Relaxed structures: WTiSi2

Films of WTiSi2 with (010) faces were cut to different thicknesses. Each has the bulk's composition, and bare surfaces. Indices refer to the conventional cell of the ordered crystal (Amm2). On the hexagonal axes of the simpler crystal in which Ti and W aren't told apart, (010) is of the type {11-20}. The in-plane lattice was held at the bulk's, and all atoms relaxed.

The (010) surface of WTiSi2 (P-6m2), 4.5 Å film, relaxed in PBE (GPAW):
12
Lattice="5.1359 0 0 0 7.8883 0 0 0 15.9727" pbc="T T F"
Ti 2.811 0 6.639
Si 4.454 1.998 6.594
Si 4.454 5.891 6.594
W 2.812 3.944 6.789
Ti 0.059 0 7.986
Si 1.779 1.952 7.986
W 0.143 3.944 7.986
Si 1.779 5.936 7.986
W 2.812 3.944 9.184
Ti 2.811 0 9.333
Si 4.454 1.998 9.378
Si 4.454 5.891 9.378

The (010) surface of WTiSi2 (P-6m2), 5.9 Å film, relaxed in PBE (GPAW):
16
Lattice="5.1359 0 0 0 7.8883 0 0 0 17.459" pbc="T T F"
Ti 2.857 0 6.442
Si 4.455 1.964 6.666
Si 4.455 5.924 6.666
W 2.907 3.944 6.813
Si 1.737 1.946 7.674
Si 1.737 5.943 7.674
Ti 0.116 0 8.032
W 0.193 3.944 8.034
Ti 2.684 0 9.427
W 2.761 3.944 9.425
Si 4.305 1.946 9.785
Si 4.305 5.943 9.785
W 0.339 3.944 10.646
Si 1.887 1.964 10.793
Si 1.887 5.924 10.793
Ti 0.29 0 11.017

The (010) surface of WTiSi2 (P-6m2), 7.4 Å film, relaxed in PBE (GPAW):
20
Lattice="5.1359 0 0 0 7.8883 0 0 0 18.9454" pbc="T T F"
Ti 2.847 0 6.548
Si 4.489 1.971 6.555
Si 4.489 5.917 6.555
W 2.973 3.944 6.759
Si 1.808 1.993 7.826
Si 1.808 5.896 7.826
Ti 0.122 0 7.976
W 0.114 3.944 8.002
Ti 2.649 0 9.473
Si 4.353 2.006 9.473
W 2.624 3.944 9.473
Si 4.353 5.882 9.473
W 0.114 3.944 10.944
Ti 0.122 0 10.969
Si 1.808 1.993 11.12
Si 1.808 5.896 11.12
W 2.973 3.944 12.186
Ti 2.847 0 12.397
Si 4.489 1.971 12.391
Si 4.489 5.917 12.391

The (010) surface of WTiSi2 (P-6m2), 8.9 Å film, relaxed in PBE (GPAW):
24
Lattice="5.1359 0 0 0 7.8883 0 0 0 20.4317" pbc="T T F"
Ti 2.861 0 6.531
Si 4.511 1.959 6.573
Si 4.511 5.929 6.573
W 3.01 3.944 6.738
Si 1.813 1.996 7.792
Si 1.813 5.892 7.792
Ti 0.136 0 8.022
W 0.124 3.944 8.024
Ti 2.667 0 9.445
W 2.639 3.944 9.439
Si 4.369 2.012 9.547
Si 4.369 5.876 9.547
Si 1.801 2.012 10.884
Si 1.801 5.876 10.884
Ti 0.099 0 10.987
W 0.071 3.944 10.993
Ti 2.704 0 12.41
W 2.692 3.944 12.408
Si 4.381 1.996 12.64
Si 4.381 5.892 12.64
W 0.442 3.944 13.694
Ti 0.293 0 13.9
Si 1.943 1.959 13.858
Si 1.943 5.929 13.858
